Relaxed structures: Ti4SnN2O

One point defect at a time was put into Ti4SnN2O: Ti vacancy (6-fold site); Ti vacancy (3-fold site); N interstitial. The perfect cell has 32 atoms. Its lattice was held, and the atoms relaxed.

Ti4SnN2O (P-6m2), relaxed in PBEsol:
{"group": "P-6m2", "cell": {"a": 3.039, "c": 11.77}, "sites": [["N", "2i", "2/3", "1/3", 0.29], ["O", "1d", "1/3", "2/3", 0.5], ["Sn", "1a", 0, 0, 0], ["Ti", "2g", 0, 0, 0.3823], ["Ti", "2h", "1/3", "2/3", 0.1975]]}

A neutral Ti vacancy (6-fold site) in Ti4SnN2O (P-6m2), 32-atom cell, relaxed in r2SCAN:
{"group": "P3m1", "cell": {"a": 6.126, "c": 11.83}, "sites": [["N", "1c", "2/3", "1/3", 0.2944], ["N", "1c", "2/3", "1/3", 0.7135], ["N", "3d", 0.1621, 0.3242, 0.2908], ["N", "3d", 0.1678, 0.3357, 0.7046], ["O", "1a", 0, 0, 0.4989], ["O", "3d", 0.5114, 0.0229, 0.506], ["Sn", "1b", "1/3", "2/3", 0.0022], ["Sn", "3d", 0.335, 0.1675, 0.9998], ["Ti", "1a", 0, 0, 0.1898], ["Ti", "1a", 0, 0, 0.8002], ["Ti", "1b", "1/3", "2/3", 0.605], ["Ti", "3d", 0.0041, 0.5021, 0.8017], ["Ti", "3d", 0.0062, 0.5031, 0.2026], ["Ti", "3d", 0.3281, 0.164, 0.3832], ["Ti", "3d", 0.3438, 0.1719, 0.6158]]}

A neutral Ti vacancy (6-fold site) in Ti4SnN2O (P-6m2), 32-atom cell, relaxed in PBEsol:
{"group": "P3m1", "cell": {"a": 6.078, "c": 11.77}, "sites": [["N", "1c", "2/3", "1/3", 0.2933], ["N", "1c", "2/3", "1/3", 0.7137], ["N", "3d", 0.1632, 0.3264, 0.291], ["N", "3d", 0.1679, 0.3358, 0.7056], ["O", "1a", 0, 0, 0.4988], ["O", "3d", 0.5111, 0.0222, 0.5056], ["Sn", "1b", "1/3", "2/3", 0.002], ["Sn", "3d", 0.3346, 0.1673, 0.9998], ["Ti", "1a", 0, 0, 0.1905], ["Ti", "1a", 0, 0, 0.7997], ["Ti", "1b", "1/3", "2/3", 0.6053], ["Ti", "3d", 0.0039, 0.502, 0.8014], ["Ti", "3d", 0.0056, 0.5028, 0.2024], ["Ti", "3d", 0.3283, 0.1641, 0.3833], ["Ti", "3d", 0.3431, 0.1715, 0.6156]]}

A neutral Ti vacancy (3-fold site) in Ti4SnN2O (P-6m2), 32-atom cell, relaxed in r2SCAN:
{"group": "P3m1", "cell": {"a": 6.126, "c": 11.83}, "sites": [["N", "1c", "2/3", "1/3", 0.2888], ["N", "1c", "2/3", "1/3", 0.7094], ["N", "3d", 0.1657, 0.3314, 0.7086], ["N", "3d", 0.1708, 0.3416, 0.292], ["O", "1a", 0, 0, 0.4967], ["O", "3d", 0.5009, 0.0018, 0.5008], ["Sn", "1b", "1/3", "2/3", 0.0024], ["Sn", "3d", 0.3292, 0.1646, 0.0023], ["Ti", "1a", 0, 0, 0.8038], ["Ti", "1b", "1/3", "2/3", 0.3897], ["Ti", "1b", "1/3", "2/3", 0.6162], ["Ti", "3d", 0.0041, 0.5021, 0.2], ["Ti", "3d", 0.3234, 0.1617, 0.3771], ["Ti", "3d", 0.3384, 0.1692, 0.6155], ["Ti", "3d", 0.501, 0.002, 0.802]]}

A neutral Ti vacancy (3-fold site) in Ti4SnN2O (P-6m2), 32-atom cell, relaxed in PBEsol:
{"group": "P3m1", "cell": {"a": 6.078, "c": 11.77}, "sites": [["N", "1c", "2/3", "1/3", 0.2884], ["N", "1c", "2/3", "1/3", 0.71], ["N", "3d", 0.1658, 0.3316, 0.7095], ["N", "3d", 0.1695, 0.3389, 0.2904], ["O", "1a", 0, 0, 0.4966], ["O", "3d", 0.5004, 0.0007, 0.501], ["Sn", "1b", "1/3", "2/3", 0.0022], ["Sn", "3d", 0.3293, 0.1647, 0.0027], ["Ti", "1a", 0, 0, 0.8034], ["Ti", "1b", "1/3", "2/3", 0.3886], ["Ti", "1b", "1/3", "2/3", 0.6165], ["Ti", "3d", 0.0045, 0.5022, 0.2001], ["Ti", "3d", 0.3239, 0.1619, 0.3776], ["Ti", "3d", 0.3375, 0.1688, 0.6155], ["Ti", "3d", 0.5008, 0.0017, 0.8019]]}

A neutral N interstitial in Ti4SnN2O (P-6m2), 32-atom cell, relaxed in r2SCAN:
{"group": "P3m1", "cell": {"a": 6.126, "c": 11.83}, "sites": [["N", "1a", 0, 0, 0.2906], ["N", "1a", 0, 0, 0.6887], ["N", "1a", 0, 0, 0.8961], ["N", "3d", 0.5017, 0.0034, 0.2926], ["N", "3d", 0.502, 0.004, 0.7097], ["O", "1b", "1/3", "2/3", 0.4983], ["O", "3d", 0.3387, 0.1694, 0.4988], ["Sn", "1c", "2/3", "1/3", 0.9999], ["Sn", "3d", 0.1728, 0.3455, 0.0064], ["Ti", "1b", "1/3", "2/3", 0.2077], ["Ti", "1b", "1/3", "2/3", 0.8034], ["Ti", "1c", "2/3", "1/3", 0.3842], ["Ti", "1c", "2/3", "1/3", 0.6146], ["Ti", "3d", 0.1649, 0.3298, 0.3838], ["Ti", "3d", 0.1727, 0.3454, 0.6161], ["Ti", "3d", 0.321, 0.1605, 0.8001], ["Ti", "3d", 0.3325, 0.1663, 0.1983]]}

A neutral N interstitial in Ti4SnN2O (P-6m2), 32-atom cell, relaxed in PBEsol:
{"group": "P3m1", "cell": {"a": 6.078, "c": 11.77}, "sites": [["N", "1a", 0, 0, 0.2896], ["N", "1a", 0, 0, 0.69], ["N", "1a", 0, 0, 0.8958], ["N", "3d", 0.5014, 0.0027, 0.7104], ["N", "3d", 0.5015, 0.0029, 0.2921], ["O", "1b", "1/3", "2/3", 0.4981], ["O", "3d", 0.3382, 0.1691, 0.4989], ["Sn", "1c", "2/3", "1/3", 0.9996], ["Sn", "3d", 0.1726, 0.3453, 0.0066], ["Ti", "1b", "1/3", "2/3", 0.2078], ["Ti", "1b", "1/3", "2/3", 0.8032], ["Ti", "1c", "2/3", "1/3", 0.3841], ["Ti", "1c", "2/3", "1/3", 0.6149], ["Ti", "3d", 0.1648, 0.3295, 0.384], ["Ti", "3d", 0.1728, 0.3455, 0.6157], ["Ti", "3d", 0.322, 0.161, 0.7994], ["Ti", "3d", 0.3331, 0.1665, 0.1988]]}
